Computed properties of CdSn5O6 (Cmm2)

The starting structure is that of SnO (P4/nmm), with 1/6 of the Sn replaced by Cd in one ordered arrangement.

Structure relaxed by rVV10 in our DFT code. Also run on that structure: the hybrid HSE06 (our DFT code) and r2SCAN (our DFT code).

Computing times, on virtual CPUs of a shared Intel Xeon (Granite Rapids) server
Method | k-points | One run
rVV10 (our DFT code) | 5×5×5 | 2.9 min on 1 CPU
r2SCAN (our DFT code) | 5×5×5 | 1.7 min on 1 CPU
HSE06 (our DFT code) | 3×3×3 | 3.8 min on 2 CPUs
One run is the wall time to compute the 12-atom cell from scratch, at fixed geometry with those k-points, plus any analysis of its bands, orbitals and charges, which differs between methods.

A machine-learned potential finds that this structure, once disturbed, distorts and gains at least 23 meV per atom. The HSE06 k-mesh misses a band edge, which was reached by a step of 0.40 eV along the rVV10 bands. The geometry comes from the rVV10 functional, which tends to make lattice constants too large, by up to about 3%.

The crystal is orthorhombic (Cmm2). Its primitive cell in extended XYZ format, in Å:
12
Lattice="2.7525 -8.1984 0 2.7525 8.1984 0 0 0 4.821" pbc="T T T"
O 1.376 4.099 4.683
O 4.167 -1.399 0.053
O 4.167 1.399 0.053
O 1.376 -4.099 4.683
O 1.338 -1.399 0.053
O 1.338 1.399 0.053
Cd 2.753 0 1.212
Sn 2.753 -2.627 3.652
Sn 2.753 5.408 1.119
Sn 2.753 2.627 3.652
Sn 2.753 -5.408 1.119
Sn 0 0 3.775

Cd has 4 O at 2.30 Å; Sn has 4 O at 2.21 to 2.28 Å.

Property | Method and value
Band gap (eV) | rVV10 gives 0.00, HSE06 gives 0.56, r2SCAN gives 0.23
Formation energy (eV/atom) | rVV10 gives −1.351
Volume per atom (Å³) | rVV10 gives 18.13

It has no band gap in rVV10. Local-orbital LDA in the program CP2K disagrees on the volume per atom, giving 16.28 Å³.